Crystal record: PbGaF5 (C2/c)

PbGaF5 was built from SnGaF5 (C2/c) by replacing Sn by Pb.

Method
We optimised the atoms and lattice with plane-wave PBEsol in VASP, keeping the symmetry. We then ran the hybrid HSE06 (VASP) and r2SCAN (VASP) on the result.

Computing times, on virtual CPUs of a shared Intel Xeon server
Method | k-points | One run
PBEsol (VASP) | 5×5×3 | 5.1 min on 2 CPUs
r2SCAN (VASP) | 5×5×3 | 13 min on 2 CPUs
HSE06 (VASP) | 3×3×2 | 4.3 min on 16 CPUs
HSE06+BSE (VASP) | 4×4×3 | 19 min on 16 CPUs
One run is the wall time to compute the 14-atom cell from scratch, at fixed geometry with those k-points, plus any analysis of its bands, orbitals and charges, which differs between methods. The time of a method with +BSE in its name includes its semilocal bands and screening, but not the run whose gap it borrows.

Spin-orbit coupling is left out of the properties listed below, though the crystal holds Pb. Optical values are for the mean permittivity over polarisations, from direct transitions, broadened by 0.1 eV or more, and lack excitons, local fields and phonons. They have a k-mesh of their own (8×8×4), which can leave them a few per cent off. For HSE06 they come from the transitions of PBEsol, all moved by the difference between the direct gaps, which can jump by a few tenths of an eV where that gap changes its k-point or its bands. The onset of absorption is not the band gap. In tests on known crystals, it was typically 23% too low in PBEsol and 8% too low in r2SCAN, but 9% too high with the hybrid HSE06. In tests on transparent crystals, the index at 589 nm was typically 11% too high in PBEsol and 6% too high in r2SCAN, and 3 or 4% off with the hybrid HSE06.

Properties
Property | Method and value
Band gap (eV) | PBEsol gives 4.35, HSE06 gives 5.90, r2SCAN gives 4.98
Formation energy (eV/atom) | PBEsol gives −2.519
Volume per atom (Å³) | PBEsol gives 15.98
Onset of strong absorption (10 per μm), in eV | PBEsol gives 5.15, HSE06 gives 6.61, r2SCAN gives 5.77
Reflectance at 589 nm (%) | PBEsol gives 6.6, HSE06 gives 5.3, r2SCAN gives 5.4

In PBEsol the gap is indirect; the valence edge is mainly F p and Pb s; the conduction edge is mainly Ga s and Pb p. LDA in the program GPAW has no result, as it relaxes the parent to another structure. The machine-learned potential PET-MAD-S 1.6 has no result, as it relaxes the parent to another structure. Excitons were added by the Bethe-Salpeter equation (HSE06+BSE, in VASP), on PBEsol bands moved rigidly to the gap of HSE06. In tests, such excitons' binding energies lay up to 35% above those of published calculations. The ions are held still. In a polar crystal their screening weakens the real binding, at times severalfold if it is well under 1 eV. The equation's k-mesh and limited bands can put its refractive index 5% off, or 10% near the absorption edge. HSE06's gap is often 1 to 3 eV too narrow in a wide-gap crystal, and about 1 eV in a thin film, which puts the excitons too low by as much, and an index up to 15% too high. In HSE06+BSE, the lowest direct exciton's binding energy is 0.99 eV and the mean refractive index at 589 nm is 1.74. The binding energy counts from the smallest direct gap, and that exciton is dark or weak.

Structure
The crystal is monoclinic (C2/c). Its primitive cell in extended XYZ format, in Å:
14
Lattice="4.6475 -3.3977 -0.0014 4.6475 3.3977 -0.0014 -3.2694 0 7.0861" pbc="T T T"
F 3.83 -2.986 1.77
F 2.195 2.986 5.313
F 2.87 -1.501 3.784
F 3.155 1.501 3.3
F 1.521 -1.501 6.843
F 4.505 1.501 0.241
F 1.672 -0.034 0.778
F 4.354 0.034 6.306
F 5.989 -0.034 2.763
F 0.037 0.034 4.321
Ga 0 0 0
Ga -1.635 0 3.543
Pb 3.83 -0.297 1.77
Pb 2.195 0.297 5.313